Relaxed structures: Li2Mo6P3Cl3

Sheets with different numbers of (001) layers were taken from layered Li2Mo6P3Cl3, stacked as in the bulk. Indices refer to the conventional cell of the ordered crystal (Pm). Each sheet stands free in vacuum, and its atoms and in-plane lattice relaxed.

A sheet of Li2Mo6P3Cl3 (Pm), 1 layer, relaxed in PBE+D3(BJ) (GPAW):
14
Lattice="4.3789 0 0 0 8.4423 0 0 0 18.847" pbc="T T F"
Cl 0 0.548 6.481
Cl 2.189 6.253 7.381
Mo 2.189 0.345 7.967
Li 0 4.228 8.416
Mo 0 7.331 8.434
P 2.189 2.768 8.508
Mo 0 1.494 8.974
Mo 2.189 7.004 9.951
P 0 5.705 10.342
Mo 2.189 1.239 10.493
Li 2.189 4.066 10.82
Mo 0 8.157 10.936
P 0 2.182 11.358
Cl 2.189 7.776 12.339

A sheet of Li2Mo6P3Cl3 (Pm), 2 layers, relaxed in PBE+D3(BJ) (GPAW):
28
Lattice="4.3776 0 0 0 8.4084 0 0 0 26.7223" pbc="T T F"
Cl 0 0.688 6.931
Cl 2.189 6.329 7.757
Mo 2.189 0.44 8.413
Li 0 4.281 8.776
Mo 0 7.388 8.839
P 2.189 2.845 8.996
Mo 0 1.567 9.452
Mo 2.189 7.023 10.358
P 0 5.726 10.703
Mo 2.189 1.28 10.959
Li 2.189 4.113 11.283
Mo 0 8.151 11.372
P 0 2.195 11.859
Cl 2.189 7.738 12.745
Cl 0 5.116 13.977
Cl 2.189 2.329 14.828
Mo 2.189 4.858 15.417
Li 0 0.318 15.755
Mo 0 3.391 15.857
P 2.189 7.266 16.008
Mo 0 5.994 16.442
Mo 2.189 3.039 17.367
P 0 1.736 17.739
Mo 2.189 5.709 17.962
Li 2.189 0.129 18.279
Mo 0 4.176 18.373
P 0 6.637 18.839
Cl 2.189 3.774 19.771
